Relaxed structures: InSe

In a sheet of InSe, a fraction x of the Se atoms was replaced by S. Every composition used one cell of 8 atoms with 4 of these sites, and the atoms and the in-plane lattice relaxed.

A sheet of InSe, relaxed in vdW-DF-C09 (SIESTA):
8
Lattice="0 6.9812 0 -4.0319 0 0 0 0 18.389" pbc="T T F"
Se -2.016 1.164 6.486
Se 0 4.654 6.486
In 0 2.327 7.8
In -2.016 5.818 7.8
In 0 2.327 10.589
In -2.016 5.818 10.589
Se -2.016 1.164 11.903
Se 0 4.654 11.903

A sheet of In4Se3S, relaxed in vdW-DF-C09 (SIESTA):
8
Lattice="0 6.907 0 -3.9907 0 0 0 0 18.2814" pbc="T T F"
Se 0 4.604 6.392
S -1.995 1.151 6.56
In 0 2.281 7.722
In -1.995 5.777 7.725
In 0 2.299 10.513
In -1.995 5.759 10.514
Se 0 4.604 11.846
Se -1.995 1.152 11.854

A sheet of In2SeS, relaxed in PBEsol (GPAW):
8
Lattice="0 6.7623 0 -3.9084 0 0 0 0 18.22" pbc="T T F"
Se 0 4.51 6.395
S -1.954 1.126 6.576
In 0 2.24 7.723
In -1.954 5.649 7.729
In 0 2.268 10.491
In -1.954 5.621 10.497
S 0 4.507 11.644
Se -1.954 1.129 11.825

A sheet of In2SeS, relaxed in vdW-DF-C09 (SIESTA):
8
Lattice="0 6.8304 0 -3.9499 0 0 0 0 18.22" pbc="T T F"
Se 0 4.556 6.357
S -1.975 1.137 6.533
In 0 2.26 7.711
In -1.975 5.708 7.719
In 0 2.293 10.501
In -1.975 5.675 10.508
S 0 4.552 11.687
Se -1.975 1.141 11.863

A sheet of In4SeS3, relaxed in r2SCAN (VASP):
8
Lattice="0 6.7832 0 -3.9192 0 0 0 0 18.1586" pbc="T T F"
S -1.96 1.131 6.508
S 0 4.521 6.508
In 0 2.26 7.658
In -1.96 5.652 7.655
In 0 2.248 10.458
In -1.96 5.667 10.455
S -1.96 1.131 11.603
Se 0 4.523 11.788

A sheet of In4SeS3, relaxed in PBEsol (GPAW):
8
Lattice="0 6.6995 0 -3.8708 0 0 0 0 18.1586" pbc="T T F"
S -1.935 1.117 6.501
S 0 4.465 6.501
In 0 2.232 7.674
In -1.935 5.582 7.671
In 0 2.221 10.443
In -1.935 5.596 10.439
S -1.935 1.117 11.612
Se 0 4.468 11.794

A sheet of In4SeS3, relaxed in vdW-DF-C09 (SIESTA):
8
Lattice="0 6.7623 0 -3.9082 0 0 0 0 18.1586" pbc="T T F"
S -1.954 1.128 6.458
S 0 4.507 6.46
In 0 2.253 7.665
In -1.954 5.636 7.661
In -1.954 5.651 10.449
In 0 2.239 10.454
S -1.954 1.127 11.656
Se 0 4.509 11.832

A sheet of InS, relaxed in vdW-DF-C09 (SIESTA):
8
Lattice="0 6.6946 0 -3.8656 0 0 0 0 18.0972" pbc="T T F"
S -1.933 1.116 6.428
S 0 4.463 6.428
In 0 2.232 7.655
In -1.933 5.579 7.655
In 0 2.232 10.443
In -1.933 5.579 10.443
S -1.933 1.116 11.669
S 0 4.463 11.669
